Relaxed structures: NbAs2

Films of NbAs2 with (010) faces were cut to different thicknesses. Each has the bulk's composition, and bare surfaces. The in-plane lattice was held at the bulk's, and all atoms relaxed.

The (010) surface of NbAs2 (C2/m), 3.4 Å film, relaxed in PBE (GPAW):
12
Lattice="8.8258 -0.0009 0 -2.8747 7.3166 0 0 0 14.7048" pbc="T T F"
As 5.696 1.683 5.619
As 0.255 5.632 5.619
As 0.407 1.888 6.721
As 5.544 5.428 6.721
Nb 7.103 0.614 7.298
Nb -1.152 6.702 7.298
Nb 4.698 3.043 7.407
Nb 1.253 4.272 7.407
As 2.568 1.77 7.984
As 3.383 5.545 7.984
As 6.105 1.974 9.086
As -0.154 5.342 9.086

The (010) surface of NbAs2 (C2/m), 5.1 Å film, relaxed in PBE (GPAW):
18
Lattice="8.8258 -0.0009 0 -2.8747 7.3166 0 0 0 16.4097" pbc="T T F"
As 5.287 0.936 6.404
As 0.664 6.38 6.404
As 0.256 1.563 6.645
Nb 4.444 3.433 6.622
Nb 1.507 3.883 6.622
As 5.695 5.753 6.645
Nb 7.263 0.334 8.205
As 2.768 2.118 8.205
As 6.399 2.867 8.205
As -0.448 4.449 8.205
As 3.183 5.198 8.205
Nb -1.312 6.982 8.205
As 0.256 1.563 9.764
Nb 4.444 3.433 9.787
Nb 1.507 3.883 9.787
As 5.695 5.753 9.764
As 5.287 0.936 10.005
As 0.664 6.38 10.005

The (010) surface of NbAs2 (C2/m), 6.8 Å film, relaxed in PBE (GPAW):
24
Lattice="8.8258 -0.0009 0 -2.8747 7.3166 0 0 0 18.1145" pbc="T T F"
As 5.293 0.889 6.454
As 0.658 6.427 6.454
As 0.352 1.653 6.559
As 5.599 5.663 6.559
Nb 4.464 3.379 6.694
Nb 1.487 3.937 6.694
Nb 7.341 0.309 8.121
Nb -1.39 7.007 8.121
As 2.682 2.149 8.238
As 6.419 2.869 8.234
As -0.468 4.446 8.234
As 3.269 5.167 8.238
As 5.382 0.788 9.881
As 0.293 1.509 9.876
As 5.658 5.807 9.876
As 0.569 6.528 9.881
Nb 4.46 3.348 9.993
Nb 1.491 3.968 9.993
Nb 7.337 0.278 11.421
Nb -1.386 7.037 11.421
As 2.624 2.005 11.556
As 3.327 5.311 11.556
As 6.508 2.768 11.66
As -0.557 4.547 11.66
